BaLi2Se2 (I4/mmm)

BaLi2Se2 was derived from BaCu2Se2 (I4/mmm) by replacing Cu by Li.

How was it computed?
PBE: plane-wave DFT (VASP), gave the structure
G0W0@PBE: many-body GW (VASP), at the PBE geometry
PET-OMat-S: machine-learned potential, relaxed for itself
r2SCAN: meta-GGA DFT (GPAW), relaxed for itself

Computing times, on virtual CPUs of a shared server
Method | k-points | One run
PBE (VASP) | 7×7×7 | not given
r2SCAN (GPAW) | 7×7×7 | 2.8 min on 8 CPUs
G0W0@PBE (VASP) | 3×3×3 | not given
PET-OMat-S | n/a | under 1 s on 1 CPU
One run is the wall time to compute the 5-atom cell from scratch, at fixed geometry with those k-points, plus any analysis of its bands, orbitals and charges, which differs between methods.

The G0W0@PBE gap is rough, as its k-mesh is coarse.

Where are the atoms?
data_BaLi2Se2
_symmetry_space_group_name_H-M 'I4/mmm'
_symmetry_Int_Tables_number 139
_cell_length_a 4.146
_cell_length_b 4.146
_cell_length_c 13.543
_cell_angle_alpha 90
_cell_angle_beta 90
_cell_angle_gamma 90
loop_
_atom_site_label
_atom_site_fract_x
_atom_site_fract_y
_atom_site_fract_z
Li1 0 0.5 0.25
Se1 0 0 0.3628
Ba1 0 0 0

What does the calculation predict?
Property | PBE | G0W0@PBE | PET-OMat-S | r2SCAN
Band gap (eV) | 1.73 | 2.99 | n/a | 2.10
Formation energy (eV/atom) | −1.563 | n/a | −1.549 | n/a
Volume per atom (Å³) | 23.28 | n/a | 23.46 | 23.35
Bulk modulus (GPa) | 37 | n/a | 37 | 40
Shear modulus (GPa) | 21 | n/a | 21 | 24
Debye temperature from elasticity (K) | 256 | n/a | 252 | 270
Highest TO phonon at Γ (cm⁻¹) | n/a | n/a | 379 | n/a

In PBE the gap is direct; the valence edge is mainly Se p; the conduction edge is mainly Ba d.

What is known of its stability?
At 0 K, PBE in the program GPAW finds no imaginary vibration at the zone centre.